Relaxed structures: In2AsBr

In In2AsBr, every As atom was replaced by P, Sb or Bi. Each began in the structure of In2AsBr, and the atoms and the lattice relaxed within its symmetry.

In2PBr (P-6m2), unstable to distortion according to a learned potential, relaxed in rev-vdW-DF2 (VASP):
{"group": "P-6m2", "cell": {"a": 4.185, "c": 18.686}, "sites": [["Br", "2h", "1/3", "2/3", 0.2029], ["In", "2g", 0, 0, 0.1105], ["In", "2h", "1/3", "2/3", 0.4019], ["P", "2g", 0, 0, 0.3697]]}

In2SbBr (P-6m2), held on the lattice of In2AsBr, relaxed in rev-vdW-DF2 (VASP):
{"group": "P-6m2", "cell": {"a": 4.314, "c": 18.471}, "sites": [["Br", "2h", "1/3", "2/3", 0.1892], ["In", "2g", 0, 0, 0.1006], ["In", "2h", "1/3", "2/3", 0.4221], ["Sb", "2g", 0, 0, 0.349]]}
